Relaxed structures: LaGaO3

A uniaxial stress strained LaGaO3 along [0001]. Positive strain is tensile. Indices refer to the conventional cell of the ordered crystal (R-3c). The atoms and the rest of the lattice relaxed, so that the only stress is the imposed one.

LaGaO3 (R-3c), -0.75% uniaxial strain along [0001], relaxed in PBE:
{"group": "R-3c", "cell": {"a": 5.605, "c": 13.36}, "sites": [["Ga", "6b", 0, 0, 0], ["La", "6a", 0, 0, 0.25], ["O", "18e", 0, 0.4308, 0.25]]}

LaGaO3 (R-3c), +0.75% uniaxial strain along [0001], relaxed in PBE:
{"group": "R-3c", "cell": {"a": 5.586, "c": 13.562}, "sites": [["Ga", "6b", 0, 0, 0], ["La", "6a", 0, 0, 0.25], ["O", "18e", 0, 0.4315, 0.25]]}

LaGaO3 (R-3c), +1.5% uniaxial strain along [0001], relaxed in PBE:
{"group": "R-3c", "cell": {"a": 5.577, "c": 13.663}, "sites": [["Ga", "6b", 0, 0, 0], ["La", "6a", 0, 0, 0.25], ["O", "18e", 0, 0.4319, 0.25]]}

LaGaO3 (R-3c), +1.5% uniaxial strain along [0001], other dimensions held, relaxed in PBE:
{"group": "R-3c", "cell": {"a": 5.595, "c": 13.663}, "sites": [["Ga", "6b", 0, 0, 0], ["La", "6a", 0, 0, 0.25], ["O", "18e", 0, 0.431, 0.25]]}
